Computed properties of BeAg2SnSe4 (I-4)

The starting structure is a calculated one from the Alexandria database (agm004786218).

Method
Structure relaxed by r2SCAN in the program VASP. Also run on that structure: the hybrid HSE06 (VASP). Relaxed separately: PBEsol (VASP) and the machine-learned potential MACE-MPA-0.

Computing times, on virtual CPUs of a shared Intel Xeon server
Method | k-points | One run
r2SCAN (VASP) | 8×8×8 | not given
r2SCAN (GPAW) | 8×8×8 | 8.6 min on 8 CPUs
PBEsol (VASP) | 8×8×8 | not given
r2SCAN-L (VASP) | 8×8×8 | not given
HSE06 (VASP) | 8×8×8 | not given
MACE-MPA-0 | n/a | under 1 s on 1 CPU
One run is the wall time to compute the 8-atom cell from scratch, at fixed geometry with those k-points, plus any analysis of its bands, orbitals and charges, which differs between methods. HSE06 (VASP) takes its exact exchange from every second k-point along each axis.

Structure
The crystal is tetragonal (I-4). Its primitive cell in POSCAR format:
BeAg2SnSe4
1.0
-2.9947 2.9947 5.4651
2.9947 -2.9947 5.4651
2.9947 2.9947 -5.4651
Be Se Ag Sn
1 4 2 1
Direct
0.5 0.5 0
0.3975 0.8404 0.0121
0.1596 0.1717 0.5572
0.8283 0.3854 0.9879
0.6146 0.6025 0.4428
0 0 0
0.25 0.75 0.5
0.75 0.25 0.5

Be has 4 Se at 2.25 Å; Ag has 4 Se at 2.65 to 2.66 Å; Sn has 4 Se at 2.56 Å.

Properties
Property | r2SCAN | HSE06 | PBEsol | MACE-MPA-0
Band gap (eV) | 0.85 | 1.42 | 0.36 | n/a
Formation energy (eV/atom) | −0.453 | n/a | −0.344 | −0.392
Volume per atom (Å³) | 24.51 | n/a | 23.83 | 25.04
Bulk modulus (GPa) | n/a | n/a | n/a | 48
Harmonic-mean electron mass (m_e) | 0.122 | n/a | 0.064 | n/a
Harmonic-mean hole mass (m_e) | 0.34 | n/a | 0.18 | n/a

In r2SCAN the gap is direct; the valence edge is mainly Se p and Ag d; the conduction edge is mainly Se p, Se s and Sn s.

Stability
At 0 K, MACE-MPA-0 finds no imaginary vibration in a supercell of 64 atoms.